Relaxed structures: Al3As2Sb

Films of Al3As2Sb with (010) faces were cut to different thicknesses. Each has the bulk's composition, and bare surfaces. Indices refer to the conventional cell of the ordered crystal (Imm2). On the cubic axes of the simpler crystal in which As and Sb aren't told apart, (010) is of the type {110}. The in-plane lattice was held at the bulk's, and all atoms relaxed.

The (010) surface of Al3As2Sb (Imm2), 6.2 Å film, relaxed in PBEsol (Quantum ESPRESSO):
6
Lattice="4.1276 0 0 0 5.8321 0 0 0 17.3621" pbc="T T F"
As 0 0.041 6.386
Al 2.064 4.691 6.985
Al 0 0.988 8.681
Sb 2.064 2.669 8.681
Al 2.064 4.691 10.377
As 0 0.041 10.976

The (010) surface of Al3As2Sb (Imm2), 12.4 Å film, relaxed in PBEsol (Quantum ESPRESSO):
12
Lattice="4.1276 0 0 0 5.8321 0 0 0 23.5582" pbc="T T F"
As 0 0.1 6.367
Al 2.064 4.789 7.035
Al 0 1.18 8.583
Sb 2.064 2.796 8.735
As 0 5.737 10.725
Al 2.064 4.351 10.904
Al 0 1.435 12.654
As 2.064 2.821 12.833
Sb 0 5.712 14.823
Al 2.064 4.096 14.975
Al 0 1.873 16.524
As 2.064 3.016 17.192

The (010) surface of Al3As2Sb (Imm2), 18.6 Å film, relaxed in PBEsol (Quantum ESPRESSO):
18
Lattice="4.1276 0 0 0 5.8321 0 0 0 29.7543" pbc="T T F"
As 0 0.139 6.379
Al 2.064 4.822 7.032
Al 0 1.21 8.601
Sb 2.064 2.827 8.725
As 0 5.773 10.747
Al 2.064 4.385 10.887
Al 0 1.46 12.691
As 2.064 2.841 12.8
Al 2.064 4.166 14.877
Sb 0 5.783 14.877
As 2.064 2.841 16.955
Al 0 1.46 17.064
Al 2.064 4.385 18.868
As 0 5.773 19.007
Sb 2.064 2.827 21.029
Al 0 1.21 21.154
Al 2.064 4.822 22.723
As 0 0.139 23.376
